Relaxed structures: Mo3InTe3

A uniaxial stress strained Mo3InTe3 along [11-20]. Positive strain is tensile. Indices refer to the conventional cell of the ordered crystal (P63/m). The atoms and the rest of the lattice relaxed, so that the only stress is the imposed one.

Mo3InTe3 (P63/m), -1% uniaxial strain along [11-20], relaxed in PBE:
{"group": "P2_1/m", "cell": {"a": 9.541, "b": 4.608, "c": 9.639, "beta": 119.64}, "sites": [["In", "2e", 0.3318, 0.75, 0.6657], ["Mo", "2e", 0.0264, 0.75, 0.1702], ["Mo", "2e", 0.1451, 0.75, 0.9729], ["Mo", "2e", 0.1715, 0.25, 0.1429], ["Te", "2e", 0.0572, 0.25, 0.3641], ["Te", "2e", 0.3095, 0.25, 0.9411], ["Te", "2e", 0.3666, 0.75, 0.3057]]}

Mo3InTe3 (P63/m), +1% uniaxial strain along [11-20], relaxed in PBE:
{"group": "P2_1/m", "cell": {"a": 9.632, "b": 4.602, "c": 9.633, "beta": 119.31}, "sites": [["In", "2e", 0.3324, 0.25, 0.665], ["Mo", "2e", 0.0253, 0.25, 0.1699], ["Mo", "2e", 0.1438, 0.25, 0.9726], ["Mo", "2e", 0.1692, 0.75, 0.1425], ["Te", "2e", 0.0551, 0.75, 0.3637], ["Te", "2e", 0.3075, 0.75, 0.9412], ["Te", "2e", 0.362, 0.25, 0.3047]]}

Mo3InTe3 (P63/m), +2% uniaxial strain along [11-20], relaxed in PBE:
{"group": "P2_1/m", "cell": {"a": 9.622, "b": 4.6, "c": 9.63, "beta": 118.6}, "sites": [["In", "2e", 0.3305, 0.25, 0.6628], ["Mo", "2e", 0.0239, 0.25, 0.1692], ["Mo", "2e", 0.1436, 0.25, 0.9717], ["Mo", "2e", 0.1678, 0.75, 0.1409], ["Te", "2e", 0.0527, 0.75, 0.3624], ["Te", "2e", 0.3075, 0.75, 0.9396], ["Te", "2e", 0.3591, 0.25, 0.3017]]}

Mo3InTe3 (P63/m), +2% uniaxial strain along [11-20], other dimensions held, relaxed in PBE:
{"group": "P2_1/m", "cell": {"a": 9.685, "b": 4.604, "c": 9.685, "beta": 119.01}, "sites": [["In", "2e", 0.3357, 0.25, 0.669], ["Mo", "2e", 0.027, 0.25, 0.8568], ["Mo", "2e", 0.1414, 0.25, 0.1674], ["Mo", "2e", 0.1685, 0.75, 0.024], ["Te", "2e", 0.0579, 0.75, 0.6933], ["Te", "2e", 0.3027, 0.75, 0.3583], ["Te", "2e", 0.3609, 0.25, 0.0525]]}
